Orthorhombic Ti3InO from first principles

The starting structure is a calculated one from the Open Quantum Materials Database.

We optimised the atoms and lattice with plane-wave r2SCAN in VASP, keeping the symmetry. For comparison we relaxed it with PBEsol (VASP) and the machine-learned potential MACE-MPA-0.

Computing times, on virtual CPUs of a shared Intel Xeon server
Method | k-points | One run
r2SCAN (VASP) | 11×11×4 | not given
r2SCAN (GPAW) | 11×11×4 | 40 min on 8 CPUs
PBEsol (VASP) | 11×11×4 | not given
mBEEF (VASP) | 11×11×4 | not given
MACE-MPA-0 | n/a | under 1 s on 1 CPU
One run is the wall time to compute the 10-atom cell from scratch, at fixed geometry with those k-points, plus any analysis of its bands, orbitals and charges, which differs between methods.

The density of states is a broadened average over interpolated bands, and can be 20% or more from the value at the Fermi level itself.

The crystal is orthorhombic (Cmcm). Its primitive cell in extended XYZ format, in Å:
10
Lattice="1.5298 -5.5469 0 1.5298 5.5469 0 0 0 8.8009" pbc="T T T"
O 0 0 0
O 0 0 4.4
Ti 1.53 -5.293 2.2
Ti 1.53 5.293 6.601
Ti 1.53 -1.352 0.199
Ti 1.53 1.352 8.602
Ti 1.53 1.352 4.599
Ti 1.53 -1.352 4.202
In 1.53 2.765 2.2
In 1.53 -2.765 6.601

At 0 K, MACE-MPA-0 finds no imaginary vibration in a supercell of 80 atoms.

Method | Formation energy (eV/atom) | Volume per atom (Å³) | Bulk modulus (GPa) | Density of states at E_F (states/eV per atom)
r2SCAN | −1.287 | 14.94 | n/a | 0.56
PBEsol | −1.263 | 14.56 | n/a | 0.61
MACE-MPA-0 | −1.176 | 14.82 | 128 | n/a

It has no band gap in r2SCAN, and the states at the Fermi level are mainly Ti d.